Relaxed structures: HfTaC2

Biaxial strain was applied to HfTaC2 in the (100) plane. Positive strain is tensile. Indices refer to the conventional cell of the ordered crystal (P-4m2). On the cubic axes of the simpler crystal in which Ta and Hf aren't told apart, (100) is of the type {110}. The atoms and the rest of the lattice relaxed, so that the only stress is the imposed one.

HfTaC2 (P-4m2), -2% biaxial strain in the (100) plane, relaxed in PBEsol (VASP):
{"group": "Pmm2", "cell": {"a": 3.377, "b": 3.521, "c": 4.816}, "sites": [["C", "1a", 0, 0, 0.0109], ["C", "1d", 0.5, 0.5, 0.4813], ["Hf", "1b", 0, 0.5, 0.7536], ["Ta", "1c", 0.5, 0, 0.2542]]}

HfTaC2 (P-4m2), -1% biaxial strain in the (100) plane, relaxed in PBEsol (VASP):
{"group": "Pmm2", "cell": {"a": 3.412, "b": 3.481, "c": 4.865}, "sites": [["C", "1a", 0, 0, 0.0131], ["C", "1d", 0.5, 0.5, 0.4833], ["Hf", "1b", 0, 0.5, 0.7517], ["Ta", "1c", 0.5, 0, 0.252]]}

HfTaC2 (P-4m2), +1% biaxial strain in the (100) plane, relaxed in PBEsol (VASP):
{"group": "Pmm2", "cell": {"a": 3.415, "b": 3.481, "c": 4.964}, "sites": [["C", "1a", 0, 0, 0.9833], ["C", "1d", 0.5, 0.5, 0.5136], ["Hf", "1c", 0.5, 0, 0.2514], ["Ta", "1b", 0, 0.5, 0.7517]]}

HfTaC2 (P-4m2), +2% biaxial strain in the (100) plane, relaxed in PBEsol (VASP):
{"group": "Pmm2", "cell": {"a": 3.387, "b": 3.515, "c": 5.013}, "sites": [["C", "1a", 0, 0, 0.9818], ["C", "1d", 0.5, 0.5, 0.5124], ["Hf", "1c", 0.5, 0, 0.2525], ["Ta", "1b", 0, 0.5, 0.7532]]}

HfTaC2 (P-4m2), +2% biaxial strain in the (100) plane, other dimensions held, relaxed in PBEsol (VASP):
{"group": "Pmm2", "cell": {"a": 3.446, "b": 3.515, "c": 5.013}, "sites": [["C", "1a", 0, 0, 0.9828], ["C", "1d", 0.5, 0.5, 0.5142], ["Hf", "1c", 0.5, 0, 0.2513], ["Ta", "1b", 0, 0.5, 0.7517]]}
